BiSbSTe2 (Pm)

The starting structure is that of BiSbTe3 (R3m), with 1/3 of the Te replaced by S in one ordered arrangement.

Structure relaxed by PBEsol in the program VASP. Also run on that structure: the hybrid PBE0@PBE (GPAW). Relaxed separately: the machine-learned potential PET-OMat-S.

Computing times, on virtual CPUs of a shared server
Method | k-points | One run
PBEsol (VASP) | 4×6×3 | not given
r2SCAN (VASP) | 4×6×3 | not given
PBE0@PBE (GPAW) | 2×3×2 | 1.7 min on 4 CPUs
PET-OMat-S | n/a | under 1 s on 1 CPU
One run is the wall time to compute the 10-atom cell from scratch, at fixed geometry with those k-points, plus any analysis of its bands, orbitals and charges, which differs between methods.

Spin-orbit coupling is left out of the properties listed below, though the crystal holds Bi and Te. The formation energy's elemental references include the S8 molecule.

data_BiSbSTe2
_symmetry_space_group_name_H-M 'Pm'
_symmetry_Int_Tables_number 6
_cell_length_a 7.258
_cell_length_b 4.196
_cell_length_c 10.371
_cell_angle_alpha 90
_cell_angle_beta 104.72
_cell_angle_gamma 90
loop_
_atom_site_label
_atom_site_fract_x
_atom_site_fract_y
_atom_site_fract_z
S1 0.7835 0 0.3323
S2 0.7103 0.5 0.6589
Sb1 0.4252 0 0.2096
Sb2 0.8964 0.5 0.2019
Te1 0.005 0 0.0141
Te2 0.1895 0 0.6154
Te3 0.4992 0.5 0.9998
Te4 0.3097 0.5 0.3775
Bi1 0.6015 0 0.7976
Bi2 0.0795 0.5 0.7929

Property | PBEsol | PBE0@PBE | PET-OMat-S
Band gap (eV) | 0.20 | 1.10 | n/a
Formation energy (eV/atom) | −0.183 | n/a | −0.189
Volume per atom (Å³) | 30.54 | n/a | 34.24
Bulk modulus (GPa) | 28 | n/a | 13
Shear modulus (GPa) | 18 | n/a | 10

At 0 K, PBEsol finds no imaginary vibration at the zone centre.